Relaxed structures: ZnS

One point defect at a time was put into strained ZnS: Zn vacancy; Li interstitial. The perfect cell has 32 atoms. Its lattice was held, and the atoms relaxed.

ZnS (I-4m2), under -1.5% of biaxial strain in the (001) plane, relaxed in PBE (GPAW):
{"group": "I-4m2", "cell": {"a": 3.785, "c": 5.54}, "sites": [["S", "2c", 0, 0.5, 0.25], ["Zn", "2a", 0, 0, 0]]}

A neutral Zn vacancy in ZnS (I-4m2), under -1.5% of biaxial strain in the (001) plane, 32-atom cell, spin-polarized, relaxed in PBE (GPAW):
{"group": "I-42m", "cell": {"a": 10.707, "c": 11.081}, "sites": [["S", "8i", 0.1203, 0.1203, 0.8761], ["S", "8i", 0.1263, 0.1263, 0.3758], ["S", "16j", 0.1246, 0.374, 0.1251], ["Zn", "2b", 0, 0, 0.5], ["Zn", "4c", 0, 0.5, 0], ["Zn", "8i", 0.2448, 0.2448, 0.9977], ["Zn", "16j", 0.0031, 0.2469, 0.7516]]}

A neutral Li interstitial in ZnS (I-4m2), under -1.5% of biaxial strain in the (001) plane, 32-atom cell, relaxed in PBE (GPAW):
{"group": "I-42m", "cell": {"a": 10.707, "c": 11.081}, "sites": [["Li", "2a", 0, 0, 0], ["S", "8i", 0.1255, 0.1255, 0.1244], ["S", "8i", 0.1259, 0.1259, 0.624], ["S", "16j", 0.1231, 0.3737, 0.3739], ["Zn", "4d", 0, 0.5, 0.25], ["Zn", "4e", 0, 0, 0.2564], ["Zn", "8f", 0, 0.2594, 0], ["Zn", "8g", 0, 0.2494, 0.5], ["Zn", "8i", 0.2478, 0.2478, 0.7521]]}
